Relaxed structures: Au3VSe4

One point defect at a time was put into Au3VSe4: V vacancy; Se vacancy; Au vacancy. The perfect cell has 32 atoms. Its lattice was held, and the atoms relaxed.

Au3VSe4 (P-43m), relaxed in r2SCAN:
{"group": "P-43m", "cell": {"a": 6.013}, "sites": [["Au", "3c", 0, 0.5, 0.5], ["Se", "4e", 0.2675, 0.2675, 0.7325], ["V", "1b", 0.5, 0.5, 0.5]]}

Au3VSe4 (P-43m), relaxed in PBEsol:
{"group": "P-43m", "cell": {"a": 5.945}, "sites": [["Au", "3c", 0, 0.5, 0.5], ["Se", "4e", 0.2649, 0.2649, 0.7351], ["V", "1b", 0.5, 0.5, 0.5]]}

A neutral V vacancy in Au3VSe4 (P-43m), 32-atom cell, relaxed in r2SCAN:
{"group": "I-43m", "cell": {"a": 12.026}, "sites": [["Au", "12d", 0, 0.25, 0.5], ["Au", "12e", 0, 0, 0.1852], ["Se", "8c", 0.1439, 0.1439, 0.1439], ["Se", "24g", 0.1074, 0.1074, 0.623], ["V", "6b", 0, 0, 0.5]]}

A neutral V vacancy in Au3VSe4 (P-43m), 32-atom cell, relaxed in PBEsol:
{"group": "I-43m", "cell": {"a": 11.89}, "sites": [["Au", "12d", 0, 0.25, 0.5], ["Au", "12e", 0, 0, 0.187], ["Se", "8c", 0.1447, 0.1447, 0.1447], ["Se", "24g", 0.1076, 0.1076, 0.6256], ["V", "6b", 0, 0, 0.5]]}

A neutral Se vacancy in Au3VSe4 (P-43m), 32-atom cell, relaxed in r2SCAN:
{"group": "R3m", "cell": {"a": 17.007, "c": 10.414}, "sites": [["Au", "9b", 0.0863, 0.1726, 0.6626], ["Au", "9b", 0.1102, 0.0551, 0.3078], ["Au", "18c", 0.0073, 0.2609, 0.0096], ["Se", "9b", 0.0933, 0.1866, 0.9101], ["Se", "9b", 0.1528, 0.0764, 0.5704], ["Se", "9b", 0.1701, 0.3402, 0.6025], ["Se", "18c", 0.1021, 0.4227, 0.9169], ["V", "3a", 0, 0, 0.5174], ["V", "9b", 0.1695, 0.339, 0.8327]]}

A neutral Se vacancy in Au3VSe4 (P-43m), 32-atom cell, relaxed in PBEsol:
{"group": "R3m", "cell": {"a": 16.815, "c": 10.297}, "sites": [["Au", "9b", 0.0862, 0.1724, 0.6635], ["Au", "9b", 0.1128, 0.0564, 0.3109], ["Au", "18c", 0.0067, 0.2602, 0.0081], ["Se", "9b", 0.0925, 0.1849, 0.911], ["Se", "9b", 0.1546, 0.0773, 0.5708], ["Se", "9b", 0.17, 0.3399, 0.5995], ["Se", "18c", 0.1018, 0.4239, 0.9174], ["V", "3a", 0, 0, 0.5183], ["V", "9b", 0.1696, 0.3391, 0.8324]]}

A neutral Au vacancy in Au3VSe4 (P-43m), 32-atom cell, relaxed in r2SCAN:
{"group": "I-42m", "cell": {"a": 12.026, "c": 12.026}, "sites": [["Au", "2a", 0, 0, 0], ["Au", "4c", 0, 0.5, 0], ["Au", "16j", 0.0088, 0.246, 0.7432], ["Se", "8i", 0.1037, 0.1037, 0.6214], ["Se", "8i", 0.1159, 0.1159, 0.1358], ["Se", "16j", 0.1152, 0.3837, 0.3643], ["V", "4d", 0, 0.5, 0.25], ["V", "4e", 0, 0, 0.2494]]}

A neutral Au vacancy in Au3VSe4 (P-43m), 32-atom cell, relaxed in PBEsol:
{"group": "I-42m", "cell": {"a": 11.89, "c": 11.89}, "sites": [["Au", "2a", 0, 0, 0], ["Au", "4c", 0, 0.5, 0], ["Au", "16j", 0.007, 0.2457, 0.7428], ["Se", "8i", 0.1036, 0.1036, 0.6193], ["Se", "8i", 0.1173, 0.1173, 0.1343], ["Se", "16j", 0.117, 0.3829, 0.3654], ["V", "4d", 0, 0.5, 0.25], ["V", "4e", 0, 0, 0.2488]]}
